Relaxed structures: ScMn3S4

In ScMn3S4, every Mn atom was replaced by Y or Zr. Each began in the structure of ScMn3S4, and the atoms and the lattice relaxed within its symmetry.

ScMn3S4 (R-3m), spin-polarized, relaxed in PBEsol (GPAW):
{"group": "R-3m", "cell": {"a": 7.159, "c": 8.817}, "sites": [["Mn", "9e", 0, 0.5, 0], ["S", "3b", 0, 0, 0.5], ["S", "9d", 0, 0.5, 0.5], ["Sc", "3a", 0, 0, 0]]}

ScMn3S4 (R-3m), spin-polarized, relaxed in optPBE-vdW (VASP):
{"group": "R-3m", "cell": {"a": 7.312, "c": 8.989}, "sites": [["Mn", "9e", 0, 0.5, 0], ["S", "3b", 0, 0, 0.5], ["S", "9d", 0, 0.5, 0.5], ["Sc", "3a", 0, 0, 0]]}

ScMn3S4 (R-3m), spin-polarized, relaxed in r2SCAN (GPAW):
{"group": "R-3m", "cell": {"a": 7.33, "c": 8.99}, "sites": [["Mn", "9e", 0, 0.5, 0], ["S", "3b", 0, 0, 0.5], ["S", "9d", 0, 0.5, 0.5], ["Sc", "3a", 0, 0, 0]]}

Y3ScS4 (Pm-3m), relaxed in optPBE-vdW (VASP):
{"group": "Pm-3m", "cell": {"a": 5.486}, "sites": [["S", "1a", 0, 0, 0], ["S", "3c", 0, 0.5, 0.5], ["Sc", "1b", 0.5, 0.5, 0.5], ["Y", "3d", 0, 0, 0.5]]}

Zr3ScS4 (Pm-3m), unstable to distortion according to a learned potential, relaxed in optPBE-vdW (VASP):
{"group": "Pm-3m", "cell": {"a": 5.252}, "sites": [["S", "1a", 0, 0, 0], ["S", "3c", 0, 0.5, 0.5], ["Sc", "1b", 0.5, 0.5, 0.5], ["Zr", "3d", 0, 0, 0.5]]}

Zr3ScS4 (Pm-3m), unstable to distortion according to a learned potential, relaxed in r2SCAN (GPAW):
{"group": "Pm-3m", "cell": {"a": 5.218}, "sites": [["S", "1a", 0, 0, 0], ["S", "3c", 0, 0.5, 0.5], ["Sc", "1b", 0.5, 0.5, 0.5], ["Zr", "3d", 0, 0, 0.5]]}
